Relaxed structures: YNi3Cu2

In YNi3Cu2, every Cu atom was replaced by Mn, Zn, Ag or Au. Each began in the structure of YNi3Cu2, and the atoms and the lattice relaxed within its symmetry.

YNi3Mn2 (P6/mmm), spin-polarized, relaxed in PBEsol:
{"group": "P6/mmm", "cell": {"a": 5.001, "c": 3.869}, "sites": [["Mn", "2c", "1/3", "2/3", 0], ["Ni", "3g", 0, 0.5, 0.5], ["Y", "1a", 0, 0, 0]]}

YNi3Mn2 (P6/mmm), spin-polarized, relaxed in HSE06:
{"group": "P6/mmm", "cell": {"a": 5.29, "c": 3.855}, "sites": [["Mn", "2c", "1/3", "2/3", 0], ["Ni", "3g", 0, 0.5, 0.5], ["Y", "1a", 0, 0, 0]]}

YNi3Au2 (P6/mmm), held on the lattice of YNi3Cu2, spin-polarized, relaxed in r2SCAN:
{"group": "P6/mmm", "cell": {"a": 4.908, "c": 3.925}, "sites": [["Au", "2c", "1/3", "2/3", 0], ["Ni", "3g", 0, 0.5, 0.5], ["Y", "1a", 0, 0, 0]]}

YNi3Au2 (P6/mmm), held on the lattice of YNi3Cu2, spin-polarized, relaxed in PBEsol:
{"group": "P6/mmm", "cell": {"a": 4.881, "c": 3.91}, "sites": [["Au", "2c", "1/3", "2/3", 0], ["Ni", "3g", 0, 0.5, 0.5], ["Y", "1a", 0, 0, 0]]}

YNi3Au2 (P6/mmm), held on the lattice of YNi3Cu2, spin-polarized, relaxed in HSE06 (doubtful):
{"group": "P6/mmm", "cell": {"a": 4.937, "c": 3.94}, "sites": [["Au", "2c", "1/3", "2/3", 0], ["Ni", "3g", 0, 0.5, 0.5], ["Y", "1a", 0, 0, 0]]}
